Relaxed structures: Bi2O2Se

Films of Bi2O2Se with (100) faces were cut to different thicknesses. Each has the bulk's composition, and bare surfaces. Indices refer to the conventional cell of the ordered crystal (C2/c). The in-plane lattice was held at the bulk's, and all atoms relaxed.

Bi2O2Se (C2/c), relaxed in PBEsol:
{"group": "C2/c", "cell": {"a": 9.853, "b": 6.837, "c": 6.913, "beta": 123.86}, "sites": [["Bi", "8f", 0.1402, 0.1857, 0.673], ["O", "8f", 0.1187, 0.099, 0.9852], ["Se", "4e", 0, 0.4275, 0.25]]}

Bi2O2Se (C2/c), relaxed in r2SCAN:
{"group": "C2/c", "cell": {"a": 10.191, "b": 6.798, "c": 7.006, "beta": 123.54}, "sites": [["Bi", "8f", 0.1305, 0.185, 0.6638], ["O", "8f", 0.1123, 0.0957, 0.9804], ["Se", "4e", 0, 0.4241, 0.25]]}

Bi2O2Se (C2/c), relaxed in r2SCAN+D4:
{"group": "C2/c", "cell": {"a": 10.047, "b": 6.786, "c": 6.974, "beta": 123.46}, "sites": [["Bi", "8f", 0.1335, 0.1849, 0.6659], ["O", "8f", 0.1138, 0.0961, 0.9805], ["Se", "4e", 0, 0.424, 0.25]]}

The (100) surface of Bi2O2Se (C2/c), 4.1 Å film, relaxed in HSE06:
10
Lattice="6.9974 0 0 0 6.7649 0 0 0 15.3485" pbc="T T F"
Bi 6.711 2.096 6.666
O 2.088 2.758 6.739
O 5.587 4.007 6.739
Bi 3.212 4.669 6.666
Se 4.604 0.48 7.674
Se 1.105 6.285 7.674
O 0.122 2.758 8.609
O 3.621 4.007 8.609
Bi 2.497 2.096 8.683
Bi 5.996 4.669 8.683

The (100) surface of Bi2O2Se (C2/c), 4.1 Å film, relaxed in PBEsol:
10
Lattice="6.9125 0 0 0 6.8384 0 0 0 15.3485" pbc="T T F"
Bi 6.647 2.108 6.661
O 2.064 2.77 6.714
O 5.52 4.068 6.714
Bi 3.191 4.73 6.661
Se 4.548 0.431 7.674
Se 1.092 6.408 7.674
O 0.12 2.77 8.635
O 3.576 4.068 8.635
Bi 2.449 2.108 8.687
Bi 5.905 4.73 8.687

The (100) surface of Bi2O2Se (C2/c), 4.1 Å film, relaxed in r2SCAN:
10
Lattice="7.006 0 0 0 6.7971 0 0 0 15.3485" pbc="T T F"
Bi 6.723 2.107 6.655
O 2.09 2.764 6.734
O 5.593 4.033 6.734
Bi 3.22 4.69 6.655
Se 4.61 0.478 7.674
Se 1.107 6.319 7.674
O 0.123 2.764 8.614
O 3.626 4.033 8.614
Bi 2.496 2.107 8.694
Bi 5.999 4.69 8.694

The (100) surface of Bi2O2Se (C2/c), 4.1 Å film, relaxed in r2SCAN+D4:
10
Lattice="6.974 0 0 0 6.7843 0 0 0 15.3485" pbc="T T F"
Bi 6.695 2.102 6.649
Bi 3.208 4.682 6.649
O 2.083 2.753 6.736
O 5.57 4.031 6.736
Se 4.589 0.472 7.674
Se 1.102 6.312 7.674
O 0.12 2.753 8.613
O 3.607 4.031 8.613
Bi 2.482 2.102 8.7
Bi 5.969 4.682 8.7

The (100) surface of Bi2O2Se (C2/c), 8.3 Å film, relaxed in HSE06:
20
Lattice="6.9974 0 0 0 6.7649 0 0 0 19.4737" pbc="T T F"
Bi 6.742 2.122 6.569
Bi 3.244 4.643 6.569
O 2.108 2.817 6.657
O 5.607 3.948 6.657
Se 4.71 0.5 7.703
Se 1.211 6.265 7.703
O 0.158 2.687 8.543
O 3.657 4.078 8.543
Bi 2.469 2.099 8.673
Bi 5.967 4.666 8.673
Bi 6.095 1.284 10.801
Bi 2.597 5.481 10.801
O 1.408 0.696 10.931
O 4.907 6.069 10.931
Se 3.854 2.883 11.771
Se 0.356 3.882 11.771
O 6.456 0.566 12.817
O 2.957 6.199 12.817
Bi 1.821 1.261 12.905
Bi 5.32 5.504 12.905

The (100) surface of Bi2O2Se (C2/c), 8.3 Å film, relaxed in PBEsol:
20
Lattice="6.9125 0 0 0 6.8384 0 0 0 19.4737" pbc="T T F"
Bi 6.707 2.178 6.641
Bi 3.251 4.66 6.641
O 2.074 2.849 6.722
O 5.53 3.989 6.722
Se 4.687 0.481 7.797
Se 1.231 6.358 7.797
O 0.159 2.685 8.668
O 3.615 4.154 8.668
Bi 2.451 2.08 8.819
Bi 5.907 4.758 8.819
Bi 6.009 1.339 10.655
Bi 2.553 5.499 10.655
O 1.389 0.735 10.805
O 4.845 6.104 10.805
Se 3.773 2.938 11.677
Se 0.317 3.9 11.677
O 6.386 0.57 12.752
Bi 1.753 1.241 12.832
Bi 5.209 5.597 12.832
O 2.93 6.268 12.752

The (100) surface of Bi2O2Se (C2/c), 8.3 Å film, relaxed in r2SCAN:
20
Lattice="7.006 0 0 0 6.7971 0 0 0 19.4737" pbc="T T F"
Bi 6.765 2.152 6.578
Bi 3.262 4.645 6.578
O 2.109 2.821 6.675
O 5.612 3.976 6.675
Se 4.723 0.504 7.717
Se 1.22 6.293 7.717
O 0.162 2.694 8.576
O 3.665 4.103 8.576
Bi 2.475 2.093 8.718
Bi 5.978 4.704 8.718
Bi 6.1 1.306 10.756
Bi 2.597 5.491 10.756
O 1.406 0.704 10.897
O 4.909 6.093 10.897
Se 3.851 2.894 11.757
Se 0.348 3.903 11.757
O 6.465 0.577 12.799
O 2.962 6.22 12.799
Bi 1.81 1.247 12.896
Bi 5.313 5.551 12.896

The (100) surface of Bi2O2Se (C2/c), 8.3 Å film, relaxed in r2SCAN+D4:
20
Lattice="6.974 0 0 0 6.7843 0 0 0 19.4737" pbc="T T F"
Bi 6.741 2.149 6.587
Bi 3.254 4.635 6.587
O 2.1 2.814 6.686
O 5.587 3.971 6.686
Se 4.703 0.502 7.736
Se 1.216 6.283 7.736
O 0.16 2.686 8.588
O 3.647 4.098 8.588
Bi 2.468 2.088 8.74
Bi 5.955 4.696 8.74
Bi 6.068 1.304 10.733
Bi 2.581 5.48 10.733
O 1.401 0.706 10.885
O 4.888 6.078 10.885
Se 3.833 2.891 11.738
Se 0.346 3.894 11.738
O 6.435 0.579 12.787
O 2.948 6.206 12.787
Bi 1.794 1.243 12.887
Bi 5.281 5.541 12.887

The (100) surface of Bi2O2Se (C2/c), 12.4 Å film, relaxed in HSE06:
30
Lattice="6.9974 0 0 0 6.7649 0 0 0 23.5989" pbc="T T F"
Bi 6.77 2.133 6.468
Bi 3.271 4.632 6.468
O 2.14 2.797 6.561
O 5.638 3.968 6.561
Se 4.738 0.491 7.584
Se 1.24 6.274 7.584
O 0.195 2.7 8.438
O 3.694 4.065 8.438
Bi 2.466 2.078 8.573
Bi 5.965 4.687 8.573
Bi 6.101 1.259 10.717
Bi 2.602 5.506 10.717
O 1.453 0.643 10.846
O 4.951 6.122 10.846
Se 3.96 2.869 11.799
Se 0.461 3.896 11.799
O 6.467 0.643 12.753
O 2.968 6.122 12.753
Bi 1.819 1.259 12.882
Bi 5.318 5.506 12.882
Bi 5.454 2.078 15.026
Bi 1.955 4.687 15.026
O 0.727 2.7 15.161
O 4.226 4.065 15.161
Se 3.181 0.491 16.015
Se 6.68 6.274 16.015
O 5.78 2.797 17.038
O 2.281 3.968 17.038
Bi 1.15 2.133 17.131
Bi 4.649 4.632 17.131

The (100) surface of Bi2O2Se (C2/c), 12.4 Å film, relaxed in PBEsol:
30
Lattice="6.9125 0 0 0 6.8384 0 0 0 23.5989" pbc="T T F"
Bi 6.748 2.188 6.648
Bi 3.291 4.65 6.648
O 2.12 2.824 6.738
O 5.576 4.015 6.738
Se 4.71 0.463 7.755
Se 1.254 6.375 7.755
O 0.204 2.702 8.672
O 3.661 4.137 8.672
Bi 2.464 2.06 8.822
Bi 5.92 4.779 8.822
Bi 6.05 1.281 10.66
Bi 2.594 5.558 10.66
O 1.438 0.684 10.82
O 4.894 6.154 10.82
Se 3.912 2.928 11.799
Se 0.456 3.91 11.799
O 6.386 0.684 12.779
O 2.93 6.154 12.779
Bi 1.774 1.281 12.939
Bi 5.23 5.558 12.939
Bi 5.36 2.06 14.777
Bi 1.904 4.779 14.777
O 0.707 2.702 14.927
O 4.163 4.137 14.927
Se 3.114 0.463 15.844
Se 6.57 6.375 15.844
O 5.704 2.824 16.861
O 2.248 4.015 16.861
Bi 1.076 2.188 16.951
Bi 4.532 4.65 16.951

The (100) surface of Bi2O2Se (C2/c), 12.4 Å film, relaxed in r2SCAN:
30
Lattice="7.006 0 0 0 6.7971 0 0 0 23.5989" pbc="T T F"
Bi 6.791 2.16 6.506
Bi 3.288 4.637 6.506
O 2.14 2.804 6.609
O 5.643 3.993 6.609
Se 4.746 0.493 7.621
Se 1.243 6.304 7.621
O 0.195 2.705 8.501
O 3.698 4.092 8.501
Bi 2.475 2.077 8.646
Bi 5.978 4.72 8.646
Bi 6.115 1.263 10.695
Bi 2.612 5.534 10.695
O 1.452 0.656 10.837
O 4.955 6.141 10.837
Se 3.965 2.881 11.799
Se 0.462 3.916 11.799
O 6.478 0.656 12.762
O 2.975 6.141 12.762
Bi 1.815 1.263 12.904
Bi 5.318 5.534 12.904
Bi 5.455 2.077 14.953
Bi 1.952 4.72 14.953
O 0.728 2.705 15.098
O 4.231 4.092 15.098
Se 3.183 0.493 15.978
Se 6.687 6.304 15.978
O 5.79 2.804 16.99
O 2.287 3.993 16.99
Bi 1.139 2.16 17.093
Bi 4.642 4.637 17.093

The (100) surface of Bi2O2Se (C2/c), 12.4 Å film, relaxed in r2SCAN+D4:
30
Lattice="6.974 0 0 0 6.7843 0 0 0 23.5989" pbc="T T F"
Bi 6.783 2.158 6.543
Bi 3.296 4.627 6.543
O 2.147 2.796 6.65
O 5.634 3.988 6.65
Se 4.739 0.491 7.661
Se 1.252 6.294 7.661
O 0.21 2.697 8.542
O 3.697 4.087 8.542
Bi 2.482 2.072 8.697
Bi 5.969 4.713 8.697
Bi 6.092 1.263 10.688
Bi 2.605 5.522 10.688
O 1.445 0.657 10.838
O 4.932 6.127 10.838
Se 3.947 2.879 11.799
Se 0.46 3.905 11.799
O 6.448 0.657 12.761
O 2.961 6.127 12.761
Bi 1.801 1.263 12.911
Bi 5.288 5.522 12.911
Bi 5.411 2.072 14.902
Bi 1.924 4.713 14.902
O 0.709 2.697 15.057
O 4.196 4.087 15.057
Se 3.155 0.491 15.938
Se 6.642 6.294 15.938
O 5.747 2.796 16.949
O 2.26 3.988 16.949
Bi 1.11 2.158 17.056
Bi 4.597 4.627 17.056

The (100) surface of Bi2O2Se (C2/c), 16.5 Å film, relaxed in HSE06:
40
Lattice="6.9974 0 0 0 6.7649 0 0 0 27.7242" pbc="T T F"
Bi 6.796 2.129 6.386
Bi 3.297 4.636 6.386
O 2.163 2.803 6.478
O 5.662 3.962 6.478
Se 4.76 0.493 7.505
Se 1.261 6.272 7.505
O 0.218 2.698 8.356
O 3.717 4.067 8.356
Bi 2.498 2.086 8.492
Bi 5.997 4.678 8.492
Bi 6.127 1.252 10.62
Bi 2.629 5.513 10.62
O 1.476 0.657 10.754
O 4.975 6.108 10.754
Se 3.975 2.87 11.689
Se 0.477 3.895 11.689
O 6.502 0.624 12.652
O 3.004 6.141 12.652
Bi 1.828 1.262 12.787
Bi 5.326 5.503 12.787
Bi 5.448 2.12 14.937
Bi 1.949 4.645 14.937
O 0.773 2.759 15.072
O 4.272 4.006 15.072
Se 3.3 0.512 16.035
Se 6.799 6.253 16.035
O 5.8 2.725 16.97
O 2.301 4.04 16.97
Bi 1.149 2.13 17.104
Bi 4.647 4.635 17.104
Bi 4.778 1.296 19.233
Bi 1.279 5.469 19.233
O 0.06 0.685 19.368
O 3.559 6.08 19.368
Se 2.516 2.89 20.219
Se 6.015 3.875 20.219
O 5.113 0.579 21.246
O 1.614 6.186 21.246
Bi 0.48 1.253 21.339
Bi 3.979 5.512 21.339

The (100) surface of Bi2O2Se (C2/c), 16.5 Å film, relaxed in PBEsol:
40
Lattice="6.9125 0 0 0 6.8384 0 0 0 27.7242" pbc="T T F"
Bi 6.757 2.185 6.665
Bi 3.301 4.654 6.665
O 2.126 2.833 6.752
O 5.582 4.005 6.752
Se 4.722 0.468 7.792
Se 1.266 6.37 7.792
O 0.212 2.696 8.689
O 3.668 4.142 8.689
Bi 2.483 2.072 8.845
Bi 5.939 4.767 8.845
Bi 6.075 1.278 10.666
Bi 2.619 5.561 10.666
O 1.462 0.701 10.836
O 4.918 6.138 10.836
Se 3.912 2.932 11.774
Se 0.456 3.907 11.774
O 6.424 0.658 12.786
O 2.968 6.18 12.786
Bi 1.787 1.275 12.947
Bi 5.243 5.564 12.947
Bi 5.4 2.144 14.777
Bi 1.944 4.694 14.777
O 0.763 2.761 14.938
O 4.22 4.077 14.938
Se 3.276 0.487 15.95
Se 6.732 6.351 15.95
O 5.726 2.718 16.888
O 2.27 4.12 16.888
Bi 1.112 2.141 17.058
Bi 4.569 4.697 17.058
Bi 4.705 1.347 18.879
Bi 1.249 5.491 18.879
O 0.063 0.723 19.035
O 3.519 6.116 19.035
Se 2.465 2.951 19.932
Se 5.921 3.887 19.932
O 5.062 0.586 20.972
O 1.605 6.253 20.972
Bi 0.43 1.235 21.06
Bi 3.886 5.604 21.06

The (100) surface of Bi2O2Se (C2/c), 16.5 Å film, relaxed in r2SCAN:
40
Lattice="7.006 0 0 0 6.7971 0 0 0 27.7242" pbc="T T F"
Bi 6.808 2.158 6.445
Bi 3.305 4.639 6.445
O 2.155 2.809 6.547
O 5.658 3.988 6.547
Se 4.762 0.496 7.568
Se 1.259 6.301 7.568
O 0.211 2.703 8.441
O 3.714 4.094 8.441
Bi 2.496 2.084 8.588
Bi 5.999 4.713 8.588
Bi 6.136 1.261 10.624
Bi 2.633 5.536 10.624
O 1.47 0.668 10.772
O 4.973 6.129 10.772
Se 3.972 2.885 11.715
Se 0.469 3.913 11.715
O 6.506 0.637 12.688
O 3.003 6.16 12.688
Bi 1.82 1.261 12.835
Bi 5.323 5.536 12.835
Bi 5.465 2.137 14.889
Bi 1.962 4.66 14.889
O 0.778 2.761 15.037
O 4.281 4.036 15.037
Se 3.313 0.514 16.01
Se 6.816 6.283 16.01
O 5.815 2.731 16.952
O 2.312 4.066 16.952
Bi 1.149 2.137 17.1
Bi 4.652 4.66 17.1
Bi 4.788 1.315 19.136
Bi 1.285 5.483 19.136
O 0.068 0.695 19.284
O 3.571 6.102 19.284
Se 2.523 2.903 20.156
Se 6.026 3.895 20.156
O 5.13 0.59 21.177
O 1.627 6.207 21.177
Bi 0.477 1.241 21.279
Bi 3.98 5.556 21.279

The (100) surface of Bi2O2Se (C2/c), 16.5 Å film, relaxed in r2SCAN+D4:
40
Lattice="6.974 0 0 0 6.7843 0 0 0 27.7242" pbc="T T F"
Bi 6.8 2.155 6.508
Bi 3.313 4.63 6.508
O 2.162 2.802 6.614
O 5.649 3.983 6.614
Se 4.756 0.493 7.637
Se 1.269 6.291 7.637
O 0.226 2.695 8.507
O 3.713 4.09 8.507
Bi 2.506 2.08 8.664
Bi 5.993 4.704 8.664
Bi 6.121 1.258 10.645
Bi 2.634 5.526 10.645
O 1.474 0.67 10.801
O 4.961 6.114 10.801
Se 3.964 2.882 11.738
Se 0.477 3.902 11.738
O 6.489 0.638 12.715
O 3.002 6.146 12.715
Bi 1.818 1.262 12.871
Bi 5.305 5.523 12.871
Bi 5.434 2.13 14.853
Bi 1.947 4.654 14.853
O 0.763 2.754 15.009
O 4.25 4.03 15.009
Se 3.287 0.51 15.986
Se 6.774 6.274 15.986
O 5.777 2.722 16.923
O 2.29 4.062 16.923
Bi 1.13 2.134 17.079
Bi 4.617 4.65 17.079
Bi 4.746 1.312 19.06
Bi 1.259 5.472 19.06
O 0.052 0.698 19.217
O 3.539 6.087 19.217
Se 2.495 2.899 20.087
Se 5.982 3.885 20.087
O 5.089 0.59 21.11
O 1.602 6.194 21.11
Bi 0.452 1.238 21.216
Bi 3.939 5.547 21.216
